Computed properties of Pd9Al2Sn (P-3m1)

Pd9Al2Sn was built from Pd3Sn (Pm-3m) by replacing 66.7% of the Sn by Al in an ordered pattern.

How was it computed?
Our DFT code relaxed the cell in r2SCAN, with our DFT code's soft PAW datasets, plane waves to 500 eV, Gaussian smearing of 0.1 eV. A copy was also relaxed with the hybrid HSE06 (our DFT code), PBEsol (our DFT code) and the machine-learned potential PET-OMAD-S.

Computing times, on virtual CPUs of a shared AMD EPYC server
Method | k-points | One run
r2SCAN (our DFT code) | 6×6×4 | 50 s on 1 CPU
PBEsol (our DFT code) | 6×6×4 | 21 s on 1 CPU
SCAN (VASP) | 6×6×4 | not given
TM (VASP) | 6×6×4 | not given
HISS (our DFT code) | 6×6×4 | 56 s on 6 CPUs
HSE06 (our DFT code) | 6×6×4 | 54 s on 6 CPUs
PET-OMAD-S | n/a | under 1 s on 1 CPU
One run is the wall time to compute the 12-atom cell from scratch, at fixed geometry with those k-points, plus any analysis of its bands, orbitals and charges, which differs between methods.

A machine-learned potential finds that this structure, once disturbed, distorts and gains at least 9 meV per atom. HSE06 tends to make a metal's bands too wide and its moments too large, so a GGA is often nearer to measurement. The density of states is a broadened average over interpolated bands, and can be 20% or more from the value at the Fermi level itself.

Where are the atoms?
The crystal is trigonal, P-3m1 (No. 164), with a = 5.542 Å, c = 6.783 Å. Its sites are Pd 6i (0.3372, 0.1686, 0.338), 3e (0, 1/2, 0); Sn 1a (0, 0, 0); Al 2d (1/3, 2/3, 0.336).

What does the calculation predict?
Property | r2SCAN | HSE06 | PBEsol | PET-OMAD-S
Formation energy (eV/atom) | −0.563 | −0.719 | −0.589 | −0.608
Volume per atom (Å³) | 15.04 | 15.04 | 14.76 | 14.71
Bulk modulus (GPa) | n/a | 169 | 187 | 173
Density of states within 0.4 eV of E_F (states/eV per atom) | 0.64 | 0.48 | 0.68 | n/a
Shear modulus (GPa) | n/a | 42 | 59 | 56
Debye temperature from elasticity (K) | n/a | 275 | 323 | 312

It has no band gap in r2SCAN, and the states at the Fermi level are mainly Pd d. It has none in HISS or HSE06 either.

What is known of its stability?
At 0 K, PBEsol finds no imaginary vibration at the zone centre, though the hybrid HISS in our DFT code finds it unstable, with imaginary vibration at the zone centre (down to 52i cm⁻¹).